Relaxed structures: Cu2ZnGeTe4

In Cu2ZnGeTe4, one Cu atom in 10 (site 1 of 2) was replaced by Ga, In or Sn. All runs used one cell of 40 atoms, in which the atoms and the lattice relaxed.

Ga substituting for Cu (site 1 of 2) in Cu2ZnGeTe4 (I-4), 1 in 10, relaxed in r2SCAN:
{"group": "I-4", "cell": {"a": 13.565, "c": 12.076}, "sites": [["Cu", "2d", 0, 0.5, 0.75], ["Cu", "8g", 0.0973, 0.301, 0.5009], ["Cu", "8g", 0.0977, 0.7971, 0.2495], ["Ga", "2a", 0, 0, 0], ["Ge", "2c", 0, 0.5, 0.25], ["Ge", "8g", 0.1051, 0.8004, 0.7459], ["Te", "8g", 0.0436, 0.1564, 0.379], ["Te", "8g", 0.0464, 0.6447, 0.6238], ["Te", "8g", 0.0551, 0.6511, 0.1234], ["Te", "8g", 0.0571, 0.1502, 0.8751], ["Te", "8g", 0.2412, 0.2454, 0.6243], ["Zn", "2b", 0, 0, 0.5], ["Zn", "8g", 0.1034, 0.3041, 0.0079]]}

Ga substituting for Cu (site 1 of 2) in Cu2ZnGeTe4 (I-4), 1 in 10, relaxed in PBEsol:
{"group": "I-4", "cell": {"a": 13.453, "c": 11.986}, "sites": [["Cu", "2d", 0, 0.5, 0.75], ["Cu", "8g", 0.0975, 0.301, 0.5008], ["Cu", "8g", 0.0978, 0.7974, 0.2495], ["Ga", "2a", 0, 0, 0], ["Ge", "2c", 0, 0.5, 0.25], ["Ge", "8g", 0.1053, 0.8001, 0.7456], ["Te", "8g", 0.0428, 0.157, 0.3796], ["Te", "8g", 0.0455, 0.6437, 0.6231], ["Te", "8g", 0.0561, 0.6524, 0.1228], ["Te", "8g", 0.0577, 0.1509, 0.8743], ["Te", "8g", 0.2405, 0.2444, 0.6235], ["Zn", "2b", 0, 0, 0.5], ["Zn", "8g", 0.103, 0.3039, 0.0077]]}

In substituting for Cu (site 1 of 2) in Cu2ZnGeTe4 (I-4), 1 in 10, relaxed in r2SCAN:
{"group": "I-4", "cell": {"a": 13.617, "c": 12.107}, "sites": [["Cu", "2d", 0, 0.5, 0.75], ["Cu", "8g", 0.0988, 0.7949, 0.2533], ["Cu", "8g", 0.0988, 0.3003, 0.4998], ["Ge", "2c", 0, 0.5, 0.25], ["Ge", "8g", 0.1057, 0.799, 0.7438], ["In", "2a", 0, 0, 0], ["Te", "8g", 0.0437, 0.156, 0.3792], ["Te", "8g", 0.0439, 0.6444, 0.6227], ["Te", "8g", 0.0559, 0.6514, 0.1244], ["Te", "8g", 0.0591, 0.1582, 0.8671], ["Te", "8g", 0.2437, 0.2462, 0.6216], ["Zn", "2b", 0, 0, 0.5], ["Zn", "8g", 0.1015, 0.3068, 0.0069]]}

In substituting for Cu (site 1 of 2) in Cu2ZnGeTe4 (I-4), 1 in 10, relaxed in PBEsol:
{"group": "I-4", "cell": {"a": 13.501, "c": 12.017}, "sites": [["Cu", "2d", 0, 0.5, 0.75], ["Cu", "8g", 0.0988, 0.7951, 0.2532], ["Cu", "8g", 0.0991, 0.3003, 0.4998], ["Ge", "2c", 0, 0.5, 0.25], ["Ge", "8g", 0.1059, 0.7987, 0.7435], ["In", "2a", 0, 0, 0], ["Te", "8g", 0.0429, 0.1567, 0.3798], ["Te", "8g", 0.0431, 0.6433, 0.622], ["Te", "8g", 0.0569, 0.6526, 0.1239], ["Te", "8g", 0.0599, 0.1587, 0.8662], ["Te", "8g", 0.243, 0.2452, 0.6209], ["Zn", "2b", 0, 0, 0.5], ["Zn", "8g", 0.101, 0.3065, 0.0068]]}

Sn substituting for Cu (site 1 of 2) in Cu2ZnGeTe4 (I-4), 1 in 10, relaxed in r2SCAN:
{"group": "I-4", "cell": {"a": 13.624, "c": 12.163}, "sites": [["Cu", "2d", 0, 0.5, 0.75], ["Cu", "8g", 0.1003, 0.7932, 0.2604], ["Cu", "8g", 0.1017, 0.2997, 0.4987], ["Ge", "2c", 0, 0.5, 0.25], ["Ge", "8g", 0.1041, 0.7955, 0.7418], ["Sn", "2a", 0, 0, 0], ["Te", "8g", 0.0418, 0.6441, 0.6196], ["Te", "8g", 0.0473, 0.1547, 0.3789], ["Te", "8g", 0.0574, 0.6527, 0.1268], ["Te", "8g", 0.0603, 0.1689, 0.8533], ["Te", "8g", 0.2487, 0.2494, 0.6184], ["Zn", "2b", 0, 0, 0.5], ["Zn", "8g", 0.0964, 0.3067, 0.0039]]}

Sn substituting for Cu (site 1 of 2) in Cu2ZnGeTe4 (I-4), 1 in 10, relaxed in PBEsol:
{"group": "I-4", "cell": {"a": 13.515, "c": 12.06}, "sites": [["Cu", "2d", 0, 0.5, 0.75], ["Cu", "8g", 0.0999, 0.7933, 0.2594], ["Cu", "8g", 0.1014, 0.2998, 0.499], ["Ge", "2c", 0, 0.5, 0.25], ["Ge", "8g", 0.1046, 0.7959, 0.7417], ["Sn", "2a", 0, 0, 0], ["Te", "8g", 0.0412, 0.6431, 0.6196], ["Te", "8g", 0.0457, 0.1558, 0.3797], ["Te", "8g", 0.0583, 0.6535, 0.1259], ["Te", "8g", 0.0617, 0.1686, 0.8542], ["Te", "8g", 0.2472, 0.2479, 0.6182], ["Zn", "2b", 0, 0, 0.5], ["Zn", "8g", 0.0969, 0.3068, 0.0047]]}
